Relaxed structures: Nb4N3

In Nb4N3, one Nb atom in 20 (5-fold site) was replaced by Al, Zn or Re. All runs used one cell of 35 atoms, in which the atoms and the lattice relaxed.

Al substituting for Nb (5-fold site) in Nb4N3 (I4/mmm), 1 in 20, relaxed in r2SCAN:
{"group": "I4", "cell": {"a": 9.789, "c": 8.615}, "sites": [["Al", "2a", 0, 0, 0.7524], ["N", "2a", 0, 0, 0.991], ["N", "4b", 0, 0.5, 0.2522], ["N", "8c", 0.0944, 0.8121, 0.7517], ["N", "8c", 0.0988, 0.8004, 0.2512], ["N", "8c", 0.0996, 0.2999, 0.4986], ["Nb", "2a", 0, 0, 0.2521], ["Nb", "4b", 0, 0.5, 0.0016], ["Nb", "8c", 0.1001, 0.7995, 0.4996], ["Nb", "8c", 0.1005, 0.3023, 0.7575], ["Nb", "8c", 0.1013, 0.3022, 0.2395], ["Nb", "8c", 0.1029, 0.7993, 0.0011]]}

Al substituting for Nb (5-fold site) in Nb4N3 (I4/mmm), 1 in 20, relaxed in PBEsol:
{"group": "I4", "cell": {"a": 9.716, "c": 8.582}, "sites": [["Al", "2a", 0, 0, 0.7496], ["N", "2a", 0, 0, 0.989], ["N", "4b", 0, 0.5, 0.2521], ["N", "8c", 0.095, 0.8106, 0.7523], ["N", "8c", 0.0989, 0.8004, 0.2517], ["N", "8c", 0.0998, 0.3, 0.4989], ["Nb", "2a", 0, 0, 0.2455], ["Nb", "4b", 0, 0.5, 0.0017], ["Nb", "8c", 0.0995, 0.8002, 0.5002], ["Nb", "8c", 0.1004, 0.3022, 0.7518], ["Nb", "8c", 0.1012, 0.302, 0.2459], ["Nb", "8c", 0.1025, 0.7998, 0.0014]]}

Al substituting for Nb (5-fold site) in Nb4N3 (I4/mmm), 1 in 20, relaxed in HSE06:
{"group": "I4", "cell": {"a": 9.728, "c": 8.558}, "sites": [["Al", "2a", 0, 0, 0.7517], ["N", "2a", 0, 0, 0.9925], ["N", "4b", 0, 0.5, 0.2527], ["N", "8c", 0.0952, 0.8112, 0.7519], ["N", "8c", 0.0996, 0.8005, 0.2511], ["N", "8c", 0.0997, 0.3003, 0.4983], ["Nb", "2a", 0, 0, 0.2531], ["Nb", "4b", 0, 0.5, 0.002], ["Nb", "8c", 0.1001, 0.3028, 0.7571], ["Nb", "8c", 0.1001, 0.7999, 0.4994], ["Nb", "8c", 0.1006, 0.3023, 0.2393], ["Nb", "8c", 0.1029, 0.7994, 0.0013]]}

Zn substituting for Nb (5-fold site) in Nb4N3 (I4/mmm), 1 in 20, relaxed in r2SCAN:
{"group": "I4", "cell": {"a": 9.817, "c": 8.619}, "sites": [["N", "2a", 0, 0, 0.0084], ["N", "4b", 0, 0.5, 0.2515], ["N", "8c", 0.1, 0.8021, 0.7533], ["N", "8c", 0.1004, 0.3008, 0.5008], ["N", "8c", 0.1018, 0.8018, 0.2511], ["Nb", "2a", 0, 0, 0.2643], ["Nb", "4b", 0, 0.5, 0.0013], ["Nb", "8c", 0.0973, 0.3011, 0.2424], ["Nb", "8c", 0.0994, 0.3006, 0.7595], ["Nb", "8c", 0.1012, 0.803, 0.9999], ["Nb", "8c", 0.1028, 0.7955, 0.5011], ["Zn", "2a", 0, 0, 0.6897]]}

Zn substituting for Nb (5-fold site) in Nb4N3 (I4/mmm), 1 in 20, relaxed in PBEsol:
{"group": "I4", "cell": {"a": 9.742, "c": 8.582}, "sites": [["N", "2a", 0, 0, 0.0029], ["N", "4b", 0, 0.5, 0.2518], ["N", "8c", 0.1001, 0.8016, 0.7544], ["N", "8c", 0.1005, 0.3008, 0.5004], ["N", "8c", 0.1022, 0.8015, 0.2523], ["Nb", "2a", 0, 0, 0.2554], ["Nb", "4b", 0, 0.5, 0.0016], ["Nb", "8c", 0.0969, 0.3009, 0.2481], ["Nb", "8c", 0.0991, 0.3005, 0.7528], ["Nb", "8c", 0.1013, 0.8028, 0.0011], ["Nb", "8c", 0.1021, 0.7962, 0.5018], ["Zn", "2a", 0, 0, 0.6913]]}

Zn substituting for Nb (5-fold site) in Nb4N3 (I4/mmm), 1 in 20, relaxed in HSE06:
{"group": "I4", "cell": {"a": 9.758, "c": 8.562}, "sites": [["N", "2a", 0, 0, 0.0075], ["N", "4b", 0, 0.5, 0.2516], ["N", "8c", 0.1006, 0.3011, 0.5004], ["N", "8c", 0.1007, 0.8015, 0.7533], ["N", "8c", 0.1021, 0.8021, 0.2511], ["Nb", "2a", 0, 0, 0.2636], ["Nb", "4b", 0, 0.5, 0.0014], ["Nb", "8c", 0.0968, 0.3015, 0.242], ["Nb", "8c", 0.099, 0.3013, 0.7591], ["Nb", "8c", 0.1017, 0.8029, 0.0001], ["Nb", "8c", 0.1026, 0.7956, 0.5007], ["Zn", "2a", 0, 0, 0.6963]]}

Re substituting for Nb (5-fold site) in Nb4N3 (I4/mmm), 1 in 20, relaxed in r2SCAN:
{"group": "I4", "cell": {"a": 9.801, "c": 8.619}, "sites": [["N", "2a", 0, 0, 0.9905], ["N", "4b", 0, 0.5, 0.2526], ["N", "8c", 0.0997, 0.2992, 0.4965], ["N", "8c", 0.1008, 0.8038, 0.7545], ["N", "8c", 0.1026, 0.7992, 0.2548], ["Nb", "2a", 0, 0, 0.2548], ["Nb", "4b", 0, 0.5, 0.0016], ["Nb", "8c", 0.0963, 0.2996, 0.7555], ["Nb", "8c", 0.0964, 0.3, 0.2356], ["Nb", "8c", 0.0975, 0.804, 0.5042], ["Nb", "8c", 0.1004, 0.7996, 0.0037], ["Re", "2a", 0, 0, 0.727]]}

Re substituting for Nb (5-fold site) in Nb4N3 (I4/mmm), 1 in 20, relaxed in PBEsol:
{"group": "I4", "cell": {"a": 9.726, "c": 8.582}, "sites": [["N", "2a", 0, 0, 0.9895], ["N", "4b", 0, 0.5, 0.2518], ["N", "8c", 0.0998, 0.8041, 0.7539], ["N", "8c", 0.0999, 0.2994, 0.4976], ["N", "8c", 0.1016, 0.7994, 0.2541], ["Nb", "2a", 0, 0, 0.2485], ["Nb", "4b", 0, 0.5, 0.0013], ["Nb", "8c", 0.0975, 0.3001, 0.7505], ["Nb", "8c", 0.0976, 0.3005, 0.2435], ["Nb", "8c", 0.0979, 0.8036, 0.5036], ["Nb", "8c", 0.1005, 0.8001, 0.0034], ["Re", "2a", 0, 0, 0.7297]]}

Re substituting for Nb (5-fold site) in Nb4N3 (I4/mmm), 1 in 20, relaxed in HSE06:
{"group": "I4", "cell": {"a": 9.753, "c": 8.541}, "sites": [["N", "2a", 0, 0, 0.9925], ["N", "4b", 0, 0.5, 0.2506], ["N", "8c", 0.0994, 0.2992, 0.4979], ["N", "8c", 0.1018, 0.803, 0.7533], ["N", "8c", 0.1035, 0.7995, 0.2534], ["Nb", "2a", 0, 0, 0.2577], ["Nb", "4b", 0, 0.5, 0], ["Nb", "8c", 0.0952, 0.3, 0.2365], ["Nb", "8c", 0.0955, 0.2995, 0.7579], ["Nb", "8c", 0.0973, 0.8048, 0.5034], ["Nb", "8c", 0.1005, 0.7995, 0.0024], ["Re", "2a", 0, 0, 0.7294]]}
